Trigonal Ga6N5As from first principles

This crystal was built from B6N5P (R32; itself made from BN by substitution) by replacing P by As, then replacing B by Ga.

Our DFT code relaxed the cell in r2SCAN+rVV10, with our DFT code's soft PAW datasets, plane waves to 500 eV, Gaussian smearing of 0.02 eV. That geometry also served for optB88-vdW (VASP). A copy was also relaxed with rVV10 (our DFT code).

Computing times, on virtual CPUs of a shared Intel Xeon (Granite Rapids) server
Method | k-points | One run
r2SCAN+rVV10 (our DFT code) | 6×6×6 | 90 s on 2 CPUs
r2SCAN+rVV10 (VASP) | 6×6×6 | not given
rVV10 (our DFT code) | 6×6×6 | 98 s on 1 CPU
optB88-vdW (VASP) | 6×6×6 | not given
r2SCAN (GPAW) | 6×6×6 | not given
One run is the wall time to compute the 12-atom cell from scratch, at fixed geometry with those k-points, plus any analysis of its bands, orbitals and charges, which differs between methods.

The cell's proportions changed by 35% as it relaxed. A machine-learned potential finds that this structure, once disturbed, distorts and gains at least 356 meV per atom.

The crystal is trigonal (R32). Its primitive cell in fractional coordinates:
a, b, c = 5.769, 5.769, 7.154 Å; α, β, γ = 113.78°, 90°, 60°
Ga 0 0.6632 0
Ga 0.5 0.386 0.5
Ga 0.6632 0.3368 0
Ga 0.114 0 0.5
Ga 0.3368 0 0
Ga 0.886 0.614 0.5
N 0.3292 0.6708 0
N 0.1744 0.6513 0.4769
N 0 0.3292 0
N 0.8256 0.3487 0.5231
N 0.6708 0 0
As 0.5 0 0.5

At 0 K, rVV10 finds it unstable, with imaginary vibration at the zone centre (down to 120i cm⁻¹).

Property | r2SCAN+rVV10 | rVV10 | optB88-vdW
Band gap (eV) | 0.41 | 0.00 | 0.02
Formation energy (eV/atom) | −0.111 | 0.005 | n/a
Volume per atom (Å³) | 15.21 | 16.38 | n/a
Harmonic-mean electron mass (m_e) | 0.128 | n/a | n/a
Harmonic-mean hole mass (m_e) | 0.32 | n/a | n/a

In r2SCAN+rVV10 the gap is direct; the valence edge is mainly As p and N p; the conduction edge is mainly Ga s and N s.